Crystal record: ZnCrTe2 (Pmmm)

ZnCrTe2 was modelled from CdMnTe2 (P4/mmm) by replacing Cd by Zn, then replacing Mn by Cr.

How was it computed?
PBEsol: plane-wave DFT (VASP), gave the structure
MACE-MPA-0: machine-learned potential, relaxed for itself

Computing times, on virtual CPUs of a shared server
Method | k-points | One run
PBEsol (VASP) | 10×6×6 | 2.9 min on 6 CPUs
MACE-MPA-0 | n/a | under 1 s on 1 CPU
One run is the wall time to compute the 8-atom cell from scratch, at fixed geometry with those k-points, plus any analysis of its bands, orbitals and charges, which differs between methods.

The relaxed crystal lies within 0.1 Å of the higher symmetry P4/mmm. In a test of crystals so near a higher symmetry, about one in twenty had stopped over 1 meV per atom short of its minimum. The density of states is a broadened average over interpolated bands, and can be 20% or more from the value at the Fermi level itself. Bulk ZnCrTe2 was computed with one antiparallel order, which can lower its symmetry. At its relaxed geometry under PBEsol, the parallel order ends about 250 meV per magnetic atom lower, so the moment, gap and stability given are not the ground state's.

Where are the atoms?
The crystal is orthorhombic (Pmmm). Its 8-atom cell in POSCAR format:
ZnCrTe2
1.0
0 -4.0115 0
-5.6552 0 -3.9217
5.6552 0 -3.9217
Cr Zn Te
2 2 4
Direct
0.5 0.5 0
0.5 0 0.5
0 0 0
0 0.5 0.5
0 0.75 0.25
0.5 0.75 0.75
0 0.25 0.75
0.5 0.25 0.25

What does the calculation predict?
Formation energy (eV/atom): PBEsol gives 0.022, MACE-MPA-0 gives −0.119
Volume per atom (Å³): PBEsol gives 22.24, MACE-MPA-0 gives 23.91
Bulk modulus (GPa): MACE-MPA-0 gives 56
Density of states within 0.4 eV of E_F (states/eV per atom): PBEsol gives 0.55

It has no band gap in PBEsol, and the states at the Fermi level are mainly Cr d.

What is known of its stability?
At 0 K, MACE-MPA-0 finds no imaginary vibration in a supercell of 16 atoms. In PBEsol it is unstable against its elements.